Relaxed structures: In5AlSb6

One point defect at a time was put into In5AlSb6: Sb vacancy (site 1 of 6); Sb vacancy (site 3 of 6); Li interstitial. The perfect cell has 24 atoms. Its lattice was held, and the atoms relaxed.

A neutral Sb vacancy (site 1 of 6) in In5AlSb6 (Pm), 24-atom cell, relaxed in LDA (VASP):
23
Lattice="-7.8168 4.5488 0.0067 7.8168 4.5488 -0.0067 0.0094 -4.5488 -11.0887" pbc="T T T"
In -3.839 2.274 -11.035
In -0.09 -0.013 -10.915
In 7.727 0.013 -10.922
Sb -2.809 -0.217 -10.3
Sb 5.007 0.217 -10.306
Sb 1.332 2.274 -10.086
Sb 1.321 -2.274 -10.016
In -2.66 -0.08 -7.465
In 5.157 0.08 -7.472
Al -6.458 2.274 -7.335
Al 1.435 2.274 -7.328
Sb -1.214 2.274 -6.715
Sb 6.62 2.274 -6.487
Sb 2.563 -0.047 -6.344
Sb 2.563 4.596 -6.344
In -0.802 2.274 -3.924
In 6.445 2.274 -3.678
In -5.044 4.263 -3.419
In 2.773 4.834 -3.425
Sb 3.821 2.274 -2.751
Sb 0.035 -0.062 -2.662
Sb 0.035 4.61 -2.662
In -4.231 2.274 -0.861

A neutral Sb vacancy (site 3 of 6) in In5AlSb6 (Pm), 24-atom cell, relaxed in LDA (VASP):
23
Lattice="-7.8168 4.5488 0.0067 7.8168 4.5488 -0.0067 0.0094 -4.5488 -11.0887" pbc="T T T"
In -3.843 2.274 -11.078
In -3.749 -2.274 -11.015
Sb 1.329 2.274 -10.256
Sb 1.35 -2.274 -10.064
Sb 5.259 -0.063 -9.914
Sb -2.558 0.063 -9.907
Al 1.854 2.274 -7.64
Al 1.262 -2.274 -7.387
In -2.426 0.276 -6.993
In -2.426 4.273 -6.993
Sb 2.548 -0.041 -6.495
Sb 6.569 2.274 -6.471
Sb 2.548 4.589 -6.495
In -1.665 2.274 -4.591
In -1.199 6.823 -3.661
In 2.444 0.02 -3.648
In 2.444 4.528 -3.648
Sb -0.23 0.239 -2.866
Sb -0.23 4.31 -2.866
Sb -3.95 2.274 -2.817
Sb 3.913 2.274 -2.798
In -0.047 0.077 -0.03
In -0.047 4.471 -0.03

A neutral Li interstitial in In5AlSb6 (Pm), 24-atom cell, relaxed in LDA (VASP):
25
Lattice="-7.8168 4.5488 0.0067 7.8168 4.5488 -0.0067 0.0094 -4.5488 -11.0887" pbc="T T T"
In 0.043 0.009 -11.032
In -3.911 2.274 -11.024
In 0.043 4.54 -11.032
Sb -2.598 -0.022 -10.195
Sb 5.219 0.022 -10.202
Sb 1.319 2.274 -10.052
Sb 1.301 -2.274 -10.047
In -2.584 0.024 -7.422
Al -6.499 2.274 -7.396
Al 1.279 2.274 -7.409
In -2.584 4.525 -7.422
Sb 2.51 0.003 -6.573
Sb 2.51 4.545 -6.573
Sb -1.217 2.274 -6.488
Sb 6.617 2.274 -6.5
Li 3.939 2.274 -5.582
In 2.579 -0.013 -3.746
In -1.283 2.274 -3.699
In 2.579 4.562 -3.746
In -1.257 6.823 -3.662
Sb -3.917 2.274 -2.822
Sb 3.893 2.274 -2.764
Sb 0.006 0.015 -2.728
Sb 0.006 4.534 -2.728
In 3.875 6.823 -0.038
